Relaxed structures from a DFT study of interstitial Mg in Dy2O3 (Ia-3)

They can include metastable forms and reference structures, such as a clean host or a free molecule. Learned potentials proposed many of the starting structures, and made any amorphous part.

A periodic cell (Dy32MgO48, charge +2), relaxed in r2SCAN:
81
Lattice="0 0 -10.5989 0 10.5989 0 10.5989 0 0" pbc="T T T"
Dy 0.02 5.289 -10.577
O 3.806 1.381 -9.567
O 6.765 3.933 -9.596
O 1.518 6.668 -9.537
O 8.947 9.198 -9.4
O 9.538 1.519 -9.229
O 1.055 3.799 -9.212
O 6.497 6.949 -9.196
O 4.208 9.097 -9.243
O 6.654 1.09 -9.097
O 3.932 4.287 -9.118
O 1.364 9.596 -9.133
O 9.195 6.499 -8.945
Dy 5.261 2.66 -8.302
Dy 0.174 7.967 -8.261
Dy 2.979 0.03 -7.966
Dy 7.636 5.124 -7.967
Dy 8.262 0.175 -7.93
Dy 2.319 5.267 -7.931
Mg 7.948 7.95 -7.948
Dy 0.038 2.637 -7.595
Dy 5.123 7.929 -7.637
O 6.702 9.396 -6.952
O 1.366 1.009 -6.779
O 9.244 4.208 -6.801
O 3.934 6.3 -6.764
O 4.244 1.498 -6.685
O 6.36 3.778 -6.669
O 1.09 6.799 -6.654
O 9.403 8.948 -6.698
O 6.948 6.696 -6.493
O 3.779 9.229 -6.36
O 9.133 1.364 -6.301
O 1.493 3.916 -6.33
Dy 5.279 0.008 -5.32
Dy 2.646 2.297 -5.294
Dy 7.967 2.979 -5.268
Dy 0 5.298 -5.299
Dy 5.324 5.281 -5.292
Dy 2.66 7.594 -5.261
Dy 0.007 10.574 -5.281
Dy 7.931 8.261 -5.124
O 6.78 1.366 -4.289
O 3.831 3.928 -4.275
O 9.098 6.654 -4.208
O 1.498 9.211 -4.244
O 1.024 1.467 -3.929
O 9.567 3.805 -3.916
O 4.288 6.779 -3.932
O 6.301 9.132 -3.935
O 3.929 1.022 -3.83
O 6.686 4.244 -3.8
O 1.382 6.33 -3.805
O 9.228 9.536 -3.779
Dy 5.295 2.647 -3.002
Dy 0.03 7.93 -2.979
Dy 7.595 0.036 -2.66
Dy 3.002 5.293 -2.653
Dy 2.297 0.004 -2.647
Dy 8.303 5.26 -2.638
Dy 0.004 2.65 -2.297
Dy 5.268 7.965 -2.318
O 9.211 1.054 -1.499
O 1.369 4.275 -1.468
O 6.669 6.359 -1.518
O 3.917 9.566 -1.493
O 6.331 1.492 -1.382
O 4.275 3.829 -1.369
O 9.597 6.764 -1.363
O 1.011 9.117 -1.366
O 3.8 6.685 -1.054
O 6.801 9.242 -1.089
O 1.467 1.369 -1.023
O 9.118 3.932 -1.01
Dy 7.967 7.635 -0.173
Dy 5.299 -0.001 0.001
Dy 10.575 0.017 -0.007
Dy 7.931 2.318 -0.03
Dy 2.652 3 -0.004
Dy 5.29 5.32 -0.018
Dy 2.638 8.301 -0.037

A periodic cell (Dy32MgO48), relaxed in r2SCAN:
81
Lattice="0 0 -10.5989 0 10.5989 0 10.5989 0 0" pbc="T T T"
Dy 0.014 5.259 -10.554
Dy 5.332 5.362 -10.596
O 6.765 3.934 -9.585
O 3.78 1.395 -9.534
O 1.521 6.655 -9.525
O 8.905 9.183 -9.345
O 9.512 1.5 -9.242
O 1.089 3.777 -9.202
O 6.478 6.955 -9.178
O 4.189 9.105 -9.223
O 6.631 1.091 -9.089
O 3.944 4.298 -9.11
O 1.333 9.581 -9.149
O 9.199 6.497 -8.952
Dy 5.257 2.665 -8.292
Dy 0.164 7.961 -8.254
Dy 2.96 0.022 -7.971
Dy 7.639 5.139 -7.974
Mg 7.921 7.945 -8.003
Dy 8.248 0.175 -7.927
Dy 2.326 5.267 -7.923
Dy 0.033 2.636 -7.619
Dy 5.11 7.922 -7.626
O 6.692 9.389 -6.959
O 1.379 1.043 -6.812
O 9.252 4.222 -6.802
O 4.242 1.497 -6.682
O 6.363 3.787 -6.665
O 3.933 6.288 -6.735
O 9.388 8.921 -6.727
O 1.097 6.803 -6.645
O 6.946 6.703 -6.504
O 9.15 1.38 -6.327
O 1.497 3.92 -6.331
O 3.768 9.228 -6.343
Dy 5.304 0.016 -5.304
Dy 2.653 2.308 -5.293
Dy 7.976 2.97 -5.262
Dy 0.013 5.322 -5.269
Dy 5.336 5.286 -5.269
Dy 0.025 10.573 -5.327
Dy 2.633 7.597 -5.217
Dy 7.912 8.271 -5.136
O 6.797 1.357 -4.3
O 3.847 3.924 -4.269
O 9.104 6.673 -4.23
O 1.474 9.225 -4.25
O 1.031 1.477 -3.957
O 9.2 9.647 -3.962
O 9.575 3.813 -3.919
O 4.282 6.771 -3.918
O 6.279 9.131 -3.919
O 3.941 1.032 -3.832
O 6.699 4.233 -3.796
O 1.383 6.319 -3.785
Dy 5.33 2.618 -2.991
Dy 10.485 8.054 -2.906
Dy 2.305 0.007 -2.652
Dy 3 5.29 -2.64
Dy 8.326 5.273 -2.637
Dy 7.677 10.494 -2.548
Dy 0.022 2.657 -2.305
Dy 5.28 7.964 -2.292
O 9.203 1.153 -1.529
O 6.707 6.355 -1.506
O 3.904 9.574 -1.495
O 6.333 1.47 -1.369
O 4.299 3.826 -1.361
O 1.389 4.263 -1.448
O 9.692 6.621 -1.384
O 1.119 9.107 -1.392
O 1.468 1.363 -1.061
O 9.116 3.923 -0.996
O 3.813 6.679 -1.041
O 6.633 9.219 -0.99
Dy 8.095 7.735 -0.302
Dy 10.466 10.507 -0.109
Dy 5.263 0.01 0.001
Dy 7.927 2.317 -0.033
Dy 2.656 2.983 -0.016
Dy 2.64 8.296 -0.033

A periodic cell (Dy32MgO48, charge -2), relaxed in r2SCAN:
81
Lattice="0 0 -10.5989 0 10.5989 0 10.5989 0 0" pbc="T T T"
Dy 5.228 0.019 -10.556
Dy 7.957 2.309 -10.591
Dy 0.005 5.284 -10.572
Dy 2.654 8.317 -10.594
O 6.796 3.925 -9.55
O 3.524 1.391 -9.52
O 1.53 6.666 -9.549
O 9.073 9.19 -9.453
Mg 1.31 1.218 -9.385
O 9.727 1.451 -9.281
O 1.116 3.599 -9.254
O 1.352 9.791 -9.318
O 3.948 4.28 -9.154
O 6.356 6.815 -9.225
O 4.24 9.102 -9.156
O 6.644 1.083 -9.075
O 9.264 6.291 -9.11
Dy 5.246 2.643 -8.264
Dy 0.156 8.081 -8.206
Dy 7.612 5.346 -7.977
Dy 8.3 -0.001 -7.945
Dy 2.3 5.287 -7.933
Dy 3.007 10.329 -7.707
Dy 5.339 7.926 -7.578
Dy 10.477 2.786 -7.526
O 1.387 1.209 -7.12
O 3.9 6.307 -6.814
O 6.699 9.58 -6.795
O 6.297 3.782 -6.68
O 9.146 4.323 -6.712
O 0.943 6.632 -6.702
O 9.485 9.097 -6.717
O 4.266 1.428 -6.636
O 9.12 1.407 -6.385
O 1.455 3.924 -6.316
O 6.786 6.666 -6.346
O 4.03 9.136 -6.153
Dy 0.133 10.5 -5.46
Dy 2.505 7.693 -5.402
Dy 2.671 2.33 -5.324
Dy 7.926 2.979 -5.272
Dy 5.285 5.333 -5.289
Dy 7.962 8.31 -5.311
Dy 5.384 0.009 -5.237
Dy 10.586 5.327 -5.228
O 3.798 3.925 -4.282
O 6.837 1.381 -4.215
O 9.058 6.679 -4.233
O 1.501 9.256 -4.154
O 1.095 1.512 -3.975
O 9.243 9.639 -4.012
O 9.534 3.781 -3.9
O 4.274 6.808 -3.932
O 6.384 9.085 -3.883
O 3.946 1.064 -3.778
O 6.67 4.257 -3.816
O 1.354 6.358 -3.815
Dy 5.35 2.632 -2.992
Dy 10.454 8.055 -2.945
Dy 2.995 5.387 -2.72
Dy 2.309 0.017 -2.632
Dy 8.304 5.284 -2.636
Dy 7.675 10.44 -2.554
Dy 0.008 2.651 -2.315
Dy 5.284 7.97 -2.295
O 9.167 1.161 -1.565
O 1.413 4.261 -1.531
O 6.702 6.367 -1.52
O 3.91 9.598 -1.472
O 4.356 3.901 -1.442
O 9.652 6.611 -1.39
O 1.151 9.038 -1.423
O 6.315 1.502 -1.315
O 9.117 3.9 -1.013
O 3.815 6.697 -1.042
O 1.43 1.381 -0.916
O 6.614 9.223 -0.911
Dy 10.272 10.274 -0.339
Dy 2.784 3.139 -0.141
Dy 8.073 7.662 -0.12
Dy 5.365 5.372 -0.001

A periodic cell (Dy32MgO48, charge -1, atomic moments summing to 0.7 μB), relaxed in r2SCAN:
81
Lattice="0 0 -10.5989 0 10.5989 0 10.5989 0 0" pbc="T T T"
Dy 7.962 2.316 -10.59
Dy 0.029 5.271 -10.589
O 6.812 3.937 -9.548
O 1.527 6.671 -9.537
O 9.062 9.173 -9.467
Mg 1.297 1.283 -9.355
O 3.495 1.372 -9.426
O 9.717 1.426 -9.258
O 1.323 9.79 -9.269
O 1.099 3.57 -9.244
O 3.952 4.258 -9.178
O 6.399 6.825 -9.229
O 4.235 9.11 -9.186
O 6.639 1.082 -9.095
O 9.281 6.314 -9.093
Dy 5.26 2.652 -8.271
Dy 0.094 8.023 -8.243
Dy 2.315 5.26 -7.959
Dy 7.612 5.327 -7.961
Dy 8.298 0.003 -7.949
Dy 3.04 10.392 -7.76
Dy 5.341 7.925 -7.602
Dy 10.467 2.777 -7.5
O 1.362 1.164 -7.061
O 3.913 6.3 -6.829
O 6.715 9.546 -6.812
O 4.276 1.428 -6.67
O 6.301 3.784 -6.675
O 9.147 4.324 -6.701
O 0.995 6.69 -6.688
O 9.536 9.108 -6.697
O 9.096 1.398 -6.349
O 1.447 3.927 -6.325
O 6.789 6.661 -6.341
O 3.991 9.14 -6.223
Dy 2.58 7.657 -5.358
Dy 0.092 10.545 -5.381
Dy 2.671 2.309 -5.333
Dy 5.291 5.301 -5.28
Dy 7.971 8.296 -5.309
Dy 5.376 10.595 -5.276
Dy 7.897 2.989 -5.24
Dy 10.59 5.327 -5.242
O 3.773 3.914 -4.284
O 6.811 1.363 -4.205
O 9.078 6.682 -4.221
O 1.528 9.265 -4.203
O 3.927 0.994 -3.906
O 1.078 1.524 -3.947
O 9.535 3.795 -3.895
O 4.251 6.813 -3.95
O 6.394 9.079 -3.909
O 9.256 9.612 -3.937
O 6.651 4.252 -3.788
O 1.36 6.383 -3.81
Dy 10.547 8.011 -2.977
Dy 5.245 2.576 -2.948
Dy 3.015 5.376 -2.696
Dy 2.362 0.088 -2.585
Dy 8.289 5.286 -2.63
Dy 7.636 10.526 -2.61
Dy 10.596 2.654 -2.296
Dy 5.292 7.969 -2.307
O 9.171 1.129 -1.565
O 4.396 4.002 -1.46
O 1.427 4.251 -1.531
O 6.702 6.389 -1.513
O 3.909 9.532 -1.494
O 9.632 6.684 -1.366
O 1.126 9.058 -1.421
O 6.398 1.511 -1.344
O 9.126 3.918 -1.011
O 3.812 6.716 -1.041
O 6.668 9.256 -0.973
O 1.316 1.349 -0.838
Dy 10.293 10.3 -0.312
Dy 2.845 3.053 -0.222
Dy 8.004 7.636 -0.066
Dy 5.186 0.087 -0.05
Dy 5.346 5.372 -0.001
Dy 2.658 8.315 -0.002

A periodic cell (Dy32MgO48, charge -1, atomic moments summing to 1.9 μB), relaxed in r2SCAN:
81
Lattice="0 0 -10.5989 0 10.5989 0 10.5989 0 0" pbc="T T T"
Dy 7.963 2.313 -10.587
Dy 0.032 5.271 -10.582
O 6.81 3.937 -9.545
O 1.534 6.669 -9.534
O 9.062 9.176 -9.465
Mg 1.295 1.281 -9.357
O 3.489 1.374 -9.424
O 9.717 1.424 -9.256
O 1.323 9.789 -9.275
O 1.101 3.565 -9.245
O 3.952 4.26 -9.183
O 6.402 6.83 -9.232
O 4.232 9.105 -9.184
O 6.637 1.083 -9.093
O 9.284 6.314 -9.091
Dy 5.255 2.649 -8.27
Dy 0.096 8.025 -8.243
Dy 2.314 5.253 -7.956
Dy 7.613 5.333 -7.96
Dy 8.297 0.003 -7.947
Dy 3.035 10.386 -7.758
Dy 5.347 7.927 -7.601
Dy 10.466 2.779 -7.499
O 1.363 1.169 -7.06
O 3.912 6.305 -6.835
O 6.715 9.549 -6.811
O 4.273 1.425 -6.668
O 6.302 3.783 -6.675
O 9.146 4.325 -6.701
O 0.992 6.684 -6.69
O 9.534 9.107 -6.698
O 9.096 1.398 -6.349
O 1.445 3.927 -6.324
O 6.788 6.662 -6.341
O 3.994 9.137 -6.22
Dy 2.574 7.657 -5.358
Dy 0.096 10.54 -5.389
Dy 2.668 2.311 -5.332
Dy 5.288 5.305 -5.285
Dy 7.97 8.296 -5.312
Dy 5.377 10.594 -5.274
Dy 7.899 2.987 -5.238
Dy 10.589 5.325 -5.24
O 3.776 3.916 -4.285
O 6.811 1.362 -4.204
O 9.075 6.681 -4.222
O 1.525 9.264 -4.199
O 1.078 1.519 -3.951
O 4.25 6.814 -3.952
O 3.927 0.996 -3.902
O 9.535 3.794 -3.895
O 6.395 9.079 -3.91
O 9.256 9.614 -3.941
O 6.65 4.255 -3.793
O 1.356 6.382 -3.809
Dy 10.544 8.011 -2.976
Dy 5.247 2.579 -2.949
Dy 3.012 5.378 -2.699
Dy 2.356 0.089 -2.583
Dy 8.29 5.284 -2.63
Dy 7.638 10.522 -2.605
Dy 0.004 2.654 -2.299
Dy 5.291 7.972 -2.309
O 9.17 1.135 -1.566
O 4.4 4.004 -1.461
O 1.431 4.252 -1.526
O 6.705 6.393 -1.513
O 3.908 9.536 -1.493
O 9.634 6.679 -1.365
O 1.126 9.055 -1.424
O 6.393 1.512 -1.341
O 9.13 3.918 -1.009
O 3.814 6.713 -1.04
O 6.663 9.258 -0.971
O 1.319 1.35 -0.84
Dy 10.291 10.297 -0.316
Dy 2.852 3.051 -0.228
Dy 8.013 7.64 -0.066
Dy 5.183 0.087 -0.042
Dy 5.351 5.375 -0.001
Dy 2.658 8.315 -0.006

A periodic cell (Dy32MgO48, charge +1, atomic moments summing to 0.5 μB), relaxed in r2SCAN:
81
Lattice="0 0 -10.5989 0 10.5989 0 10.5989 0 0" pbc="T T T"
Dy 0.006 5.276 -10.563
O 3.803 1.38 -9.563
O 6.751 3.931 -9.602
O 1.509 6.667 -9.538
O 8.944 9.202 -9.395
O 9.54 1.506 -9.226
O 1.068 3.793 -9.211
O 6.501 6.952 -9.202
O 4.209 9.105 -9.244
O 6.652 1.08 -9.115
O 3.934 4.278 -9.112
O 1.364 9.598 -9.142
O 9.199 6.504 -8.942
Dy 5.27 2.652 -8.294
Dy 0.179 7.973 -8.253
Dy 2.972 0.026 -7.965
Dy 7.651 5.114 -7.98
Dy 8.247 0.184 -7.917
Dy 2.326 5.271 -7.932
Mg 7.948 7.949 -7.949
Dy 0.029 2.644 -7.603
Dy 5.119 7.923 -7.644
O 6.699 9.391 -6.955
O 1.365 1.019 -6.785
O 9.246 4.217 -6.782
O 3.934 6.298 -6.755
O 4.23 1.504 -6.686
O 6.358 3.791 -6.67
O 1.089 6.791 -6.653
O 9.397 8.945 -6.694
O 6.952 6.693 -6.5
O 3.789 9.229 -6.359
O 9.147 1.366 -6.295
O 1.496 3.917 -6.334
Dy 5.292 0.022 -5.334
Dy 2.642 2.303 -5.29
Dy 7.963 2.973 -5.276
Dy 0.009 5.293 -5.291
Dy 5.335 5.291 -5.284
Dy 2.657 7.601 -5.264
Dy 0.014 10.562 -5.293
Dy 7.919 8.248 -5.114
O 6.785 1.368 -4.276
O 3.834 3.931 -4.275
O 9.115 6.653 -4.217
O 1.502 9.21 -4.236
O 1.02 1.46 -3.932
O 9.565 3.802 -3.916
O 4.277 6.782 -3.93
O 6.292 9.148 -3.935
O 3.93 1.024 -3.835
O 6.687 4.234 -3.796
O 1.383 6.334 -3.8
O 9.227 9.542 -3.792
Dy 5.292 2.644 -2.995
Dy 0.021 7.935 -2.972
Dy 7.601 0.027 -2.652
Dy 2.997 5.29 -2.653
Dy 2.301 0.007 -2.646
Dy 8.296 5.269 -2.646
Dy 0.007 2.653 -2.303
Dy 5.278 7.961 -2.326
O 9.211 1.063 -1.502
O 1.369 4.273 -1.463
O 6.671 6.354 -1.506
O 3.915 9.562 -1.498
O 6.332 1.495 -1.382
O 4.279 3.837 -1.366
O 9.606 6.748 -1.364
O 1.021 9.114 -1.368
O 3.797 6.686 -1.063
O 6.782 9.243 -1.081
O 1.464 1.366 -1.023
O 9.112 3.929 -1.022
Dy 7.979 7.648 -0.184
Dy 5.289 0.004 -0.008
Dy 10.563 0.006 -0.015
Dy 7.935 2.323 -0.023
Dy 2.657 2.994 -0.007
Dy 5.284 5.333 -0.005
Dy 2.641 8.294 -0.034

A periodic cell (Dy32MgO48, charge +1, atomic moments summing to 0.6 μB), relaxed in r2SCAN:
81
Lattice="0 0 -10.5989 0 10.5989 0 10.5989 0 0" pbc="T T T"
Dy 5.301 5.382 -10.568
Dy 7.921 7.648 -10.576
Dy 2.689 8.319 -10.584
Mg 0.003 2.693 -10.388
O 6.783 3.966 -9.559
O 3.823 1.391 -9.492
O 1.558 6.713 -9.497
O 9.055 9.242 -9.486
O 9.57 1.578 -9.232
O 0.992 3.797 -9.221
O 6.375 6.838 -9.2
O 4.255 9.13 -9.23
O 6.672 1.075 -9.109
O 3.92 4.258 -9.128
O 9.275 6.382 -9.108
O 1.335 9.569 -9.114
Dy 5.296 2.677 -8.264
Dy 0.011 7.976 -8.229
Dy 2.978 0.015 -7.952
Dy 8.276 0.035 -7.911
Dy 2.331 5.294 -7.928
Dy 7.635 5.323 -7.948
Dy 5.302 7.969 -7.604
Dy 10.596 2.676 -7.439
O 1.379 1.052 -6.764
O 3.934 6.345 -6.79
O 6.696 9.557 -6.81
O 4.267 1.506 -6.685
O 6.352 3.834 -6.668
O 9.218 4.293 -6.741
O 1.058 6.814 -6.644
O 9.562 9.127 -6.642
O 3.808 9.233 -6.364
O 9.113 1.397 -6.299
O 1.483 3.946 -6.31
O 6.81 6.684 -6.341
Dy 5.311 0 -5.327
Dy 2.695 2.302 -5.31
Dy 7.897 3.023 -5.271
Dy 5.317 5.315 -5.279
Dy 10.596 5.36 -5.286
Dy 2.675 7.64 -5.281
Dy 7.945 8.3 -5.288
Dy 0.035 10.578 -5.281
O 6.775 1.389 -4.259
O 3.804 3.933 -4.263
O 9.085 6.686 -4.203
O 1.543 9.267 -4.216
O 3.917 0.979 -3.912
O 1.085 1.495 -3.916
O 9.523 3.857 -3.909
O 4.269 6.809 -3.925
O 6.359 9.115 -3.936
O 6.678 4.277 -3.762
O 1.374 6.365 -3.787
O 9.246 9.576 -3.789
Dy 5.208 2.6 -2.973
Dy 0.03 7.989 -3.011
Dy 7.605 0.024 -2.668
Dy 3.021 5.327 -2.659
Dy 2.385 0.104 -2.571
Dy 8.289 5.325 -2.62
Dy 0.012 2.67 -2.484
Dy 5.319 7.966 -2.317
O 9.214 1.117 -1.507
O 1.402 4.226 -1.492
O 6.7 6.376 -1.47
O 3.927 9.517 -1.513
O 6.346 1.505 -1.401
O 4.394 3.967 -1.406
O 9.561 6.856 -1.37
O 1.068 9.122 -1.376
O 3.798 6.708 -1.039
O 6.803 9.264 -1.049
O 1.229 1.503 -0.777
O 9.305 3.86 -0.834
Dy 5.228 0.051 -0.059
Dy 2.898 2.947 -0.149
Dy 10.512 10.422 -0.053
Dy 7.783 2.312 -0.012
Dy 0.103 5.532 -0.043

A periodic cell (Dy32MgO48, charge +1, atomic moments summing to 0.6 μB), relaxed in r2SCAN:
81
Lattice="0 0 -10.5989 0 10.5989 0 10.5989 0 0" pbc="T T T"
Dy 5.282 0.011 -10.574
Dy 10.569 5.305 -10.569
Dy 7.927 7.603 -10.561
Dy 2.647 8.283 -10.59
Dy 2.631 2.999 -10.549
Dy 7.98 2.322 -10.437
O 1.459 6.664 -9.565
O 9.122 9.222 -9.598
O 3.803 1.374 -9.529
O 6.806 3.934 -9.517
O 9.596 1.448 -9.235
O 1 3.804 -9.222
O 6.326 6.774 -9.214
O 4.274 9.118 -9.22
O 6.672 1.048 -9.08
O 3.922 4.256 -9.107
O 9.207 6.357 -9.083
O 1.37 9.573 -9.122
Dy 5.267 2.658 -8.271
Dy 0.014 7.936 -8.285
Dy 8.302 10.539 -7.966
Dy 2.302 5.297 -7.949
Dy 7.612 5.319 -7.93
Dy 2.998 10.597 -7.923
Dy 0.033 2.613 -7.619
Dy 5.297 7.933 -7.593
O 1.376 1.018 -6.776
O 9.243 4.206 -6.8
O 3.947 6.312 -6.77
O 6.686 9.532 -6.79
O 6.317 3.825 -6.671
O 1.046 6.743 -6.657
O 9.552 9.073 -6.687
O 4.287 1.485 -6.645
O 9.092 1.322 -6.396
O 1.523 3.886 -6.425
O 6.797 6.655 -6.321
O 3.837 9.222 -6.319
Dy 7.934 2.936 -5.481
Dy 2.6 2.324 -5.26
Dy 5.306 5.294 -5.268
Dy 2.65 7.585 -5.302
Dy 7.975 8.25 -5.322
Dy -0.001 10.562 -5.301
Dy 5.314 10.577 -5.303
Dy 0.086 5.173 -5.228
O 3.889 3.9 -4.283
O 9.148 6.622 -4.284
O 1.492 9.189 -4.273
O 6.965 1.385 -4.087
O 1.047 1.369 -3.932
O 9.348 3.593 -3.885
O 4.251 6.768 -3.917
O 6.354 9.058 -3.922
O 3.931 0.983 -3.812
O 1.389 6.375 -3.805
O 9.234 9.478 -3.8
O 6.713 4.085 -3.63
Dy 5.144 2.608 -2.962
Dy 0.036 7.921 -2.998
Mg 7.984 2.622 -2.661
Dy 2.938 5.241 -2.692
Dy 8.254 5.455 -2.659
Dy 2.304 10.545 -2.669
Dy 7.637 10.401 -2.62
Dy 0.254 2.734 -2.401
Dy 5.238 7.929 -2.293
O 9.202 1.171 -1.652
O 6.647 6.377 -1.497
O 3.929 9.566 -1.468
O 6.509 1.627 -1.399
O 4.21 3.765 -1.359
O 1.38 4.329 -1.362
O 9.527 6.807 -1.358
O 1.05 9.088 -1.379
O 8.958 3.885 -1.201
O 1.534 1.379 -1.073
O 3.786 6.654 -1.033
O 6.754 9.216 -0.989
Dy 0.015 0.006 -0.049
Dy 5.283 5.284 -0.012

A periodic cell (Dy32MgO48), relaxed in r2SCAN:
81
Lattice="0 0 -10.5989 0 10.5989 0 10.5989 0 0" pbc="T T T"
Dy 5.244 0.017 -10.575
Dy 0.006 5.225 -10.581
Dy 5.34 5.295 -10.579
Dy 2.683 8.277 -10.586
O 3.768 1.372 -9.492
O 6.81 3.918 -9.522
O 1.505 6.644 -9.55
O 9.081 9.203 -9.432
O 9.524 1.472 -9.247
O 1.087 3.768 -9.232
O 6.356 6.79 -9.215
O 4.232 9.101 -9.191
O 6.656 1.034 -9.074
O 3.936 4.25 -9.093
O 9.242 6.319 -9.132
O 1.366 9.537 -9.131
Dy 0.007 7.93 -8.395
Dy 5.3 2.644 -8.274
Dy 2.343 5.287 -7.969
Dy 7.635 5.315 -7.951
Dy 2.96 10.574 -7.925
Dy 8.261 10.592 -7.949
Dy 0 2.633 -7.677
Dy 5.314 7.939 -7.631
O 1.357 1.064 -6.798
O 9.268 4.235 -6.793
O 3.933 6.336 -6.775
O 6.681 9.536 -6.768
O 4.259 1.489 -6.658
O 6.363 3.791 -6.667
O 1.02 6.841 -6.628
O 9.632 9.017 -6.612
O 9.075 1.392 -6.396
O 1.556 3.896 -6.393
O 6.785 6.657 -6.32
O 3.837 9.223 -6.309
Mg 0.038 7.926 -5.372
Dy 5.324 0.038 -5.272
Dy 10.54 0.2 -5.278
Dy 2.699 2.304 -5.304
Dy 7.932 2.97 -5.299
Dy 5.33 5.249 -5.283
Dy 0.115 5.087 -5.232
Dy 2.83 7.56 -5.23
Dy 7.777 8.315 -5.234
O 9.31 6.788 -4.404
O 1.314 9.131 -4.411
O 6.828 1.357 -4.238
O 3.83 3.901 -4.24
O 9.178 9.627 -3.964
O 1.071 1.522 -3.926
O 9.557 3.769 -3.916
O 1.47 6.267 -3.902
O 4.348 6.749 -3.887
O 6.267 9.13 -3.864
O 3.93 1.036 -3.793
O 6.703 4.243 -3.799
Dy 5.343 2.616 -2.967
Dy 8.327 5.301 -2.659
Dy 2.31 10.574 -2.661
Dy 3.005 5.28 -2.627
Dy 10.324 8.167 -2.649
Dy 7.666 10.456 -2.497
Dy 0.011 2.64 -2.276
Dy 5.323 7.925 -2.234
O 9.22 1.122 -1.506
O 1.394 4.222 -1.488
O 6.717 6.295 -1.475
O 3.905 9.561 -1.496
O 4.286 3.774 -1.354
O 9.625 6.613 -1.372
O 1.159 9.102 -1.375
O 6.342 1.459 -1.344
O 1.51 1.33 -1.08
O 9.085 3.914 -1.054
O 3.825 6.651 -1.02
O 6.628 9.197 -0.896
Dy 8.025 7.665 -0.101
Dy 10.508 10.529 -0.063
Dy 7.93 2.305 0.001
Dy 2.673 2.952 -0.009

A periodic cell (Dy32MgO48, charge -1, atomic moments summing to 0.6 μB), relaxed in r2SCAN:
81
Lattice="0 0 -10.5989 0 10.5989 0 10.5989 0 0" pbc="T T T"
Dy 5.336 0.011 -10.575
Dy 2.697 8.272 -10.55
Dy 0.073 10.575 -10.59
Dy 7.97 2.281 -10.526
Dy 2.639 2.962 -10.449
O 1.51 6.632 -9.578
O 9.16 9.209 -9.574
O 3.802 1.371 -9.497
O 6.796 3.914 -9.54
O 6.357 6.765 -9.251
O 9.617 1.463 -9.225
O 1.021 3.813 -9.227
O 3.939 4.291 -9.181
O 4.301 9.106 -9.213
O 6.688 1.044 -9.069
O 9.257 6.308 -9.132
O 1.407 9.513 -9.091
Dy 0.029 7.927 -8.273
Dy 5.275 2.682 -8.203
Dy 2.366 5.28 -7.882
Dy 7.631 5.274 -7.932
Dy 3.014 10.554 -7.927
Dy 8.3 10.571 -7.942
Dy 10.577 2.665 -7.607
Dy 5.33 7.938 -7.606
O 1.389 1.085 -6.819
O 9.243 4.273 -6.774
O 3.936 6.405 -6.795
O 6.671 9.531 -6.756
O 4.334 1.336 -6.658
O 6.447 3.757 -6.668
O 1.078 6.808 -6.661
O 9.573 9.131 -6.668
O 9.089 1.387 -6.432
O 1.416 3.946 -6.352
O 6.784 6.623 -6.351
O 3.811 9.186 -6.401
Dy 2.757 2.4 -5.547
Dy 5.223 5.187 -5.382
Dy 8.013 2.934 -5.252
Dy 0.018 5.33 -5.296
Dy 7.967 8.272 -5.317
Dy 10.544 0.129 -5.22
Dy 2.715 7.668 -5.247
Dy 5.227 10.487 -5.184
O 6.703 1.347 -4.272
O 9.116 6.685 -4.259
O 1.371 9.239 -4.329
O 3.626 3.869 -4.045
O 1.249 1.679 -3.911
O 9.559 3.909 -3.922
O 4.309 6.681 -3.933
O 6.455 9.073 -3.907
O 6.678 4.262 -3.832
O 1.387 6.399 -3.776
O 9.228 9.512 -3.81
O 3.893 1.232 -3.615
Dy 5.464 2.662 -2.955
Dy 10.573 7.961 -3.006
Dy 7.683 0.034 -2.698
Mg 2.603 2.61 -2.678
Dy 8.284 5.333 -2.678
Dy 2.431 10.344 -2.747
Dy 2.984 5.45 -2.619
Dy 10.362 2.537 -2.402
Dy 5.296 8.005 -2.357
O 1.41 4.082 -1.657
O 6.674 6.342 -1.512
O 9.235 0.948 -1.354
O 4.12 3.654 -1.394
O 9.562 6.778 -1.378
O 1.1 9.055 -1.376
O 3.961 9.548 -1.381
O 6.41 1.521 -1.344
O 1.669 1.378 -1.205
O 9.076 3.902 -1.061
O 3.852 6.679 -1.011
O 6.816 9.242 -1.036
Dy 0.012 5.28 -0.03
Dy 5.337 5.279 -0.016
Dy 7.955 7.608 -0.019
